EuCa4Zn5Ge5 (P3m1)

The starting structure is that of CaAlSi (P3m1), with the Ca on one of its sites replaced by Eu, Al replaced by Zn, and Si replaced by Ge.

Method
VASP relaxed the atoms and the lattice in PBE+U, with PBE PAW potentials (Ca_pv, Zn, Ge_d, Eu), a 520 eV cutoff, Gaussian smearing of 0.1 eV, U = 6 eV on Eu f and 7×7×1 k-points along the computed cell's own vectors. The spins are collinear and spin–orbit coupling is left out, so no moment has an orbital part. An atom's moment is the part within a sphere round it, so the atoms' moments needn't add up to the cell's.

Computing times, on virtual CPUs of a shared Intel Xeon server
Method | k-points | Work | Runs | Total CPU time
PBE+U (VASP) | 7×7×1 | 1 cell of 15 atoms, relaxed | 3 | 2.6 h
A total includes any relaxation, mostly from another method's geometry, and further runs for band edges, spin states, other properties or references, whose cells and meshes can differ.

The PBE+U formation energy is against the pure elements, each relaxed by the same method, and has no fitted corrections. In a test on known compounds, such values lay typically 0.05 eV per atom from measured enthalpies, and over 0.18 in one case of ten. It doesn't show whether the crystal is stable against other compounds.

Results
Property | Method and value
Net spin moment of the 15-atom cell | PBE+U gives 7.25 μB
Formation energy | PBE+U gives −0.504 eV/atom
Volume | PBE+U gives 22.90 Å³ per atom

In PBE+U the state given has parallel spins, and no gap or one of under 0.1 eV. Its spins started with sizes of 7 μB on Eu. The crystal was relaxed from a start with parallel spins. No other order was tried, so the true one is left open. The relaxation kept the symmetry of the atoms and their starting spins. Any distortions of under 0.02 Å were then averaged out.

Structure
The crystal is trigonal (P3m1). Its 15-atom cell in POSCAR format:
EuCa4Zn5Ge5
1.0
4.2687 0 0
-2.1344 3.6968 0
0 0 21.7711
Ca Zn Ge Eu
4 5 5 1
Direct
0 0 0.5996
0 0 0.4037
0 0 0.2039
0 0 0.7953
0.3333 0.6667 0.8916
0.3333 0.6667 0.698
0.6667 0.3333 0.5016
0.6667 0.3333 0.3034
0.6667 0.3333 0.1073
0.6667 0.3333 0.695
0.3333 0.6667 0.5044
0.3333 0.6667 0.1016
0.6667 0.3333 0.8972
0.3333 0.6667 0.3044
0 0 0.9995

Spin moments in μB, in the same order of atoms:
PBE+U: 0.01 0.00 0.01 0.02 0.01 0.01 0.00 0.00 0.00 0.00 0.00 −0.02 −0.02 0.00 6.74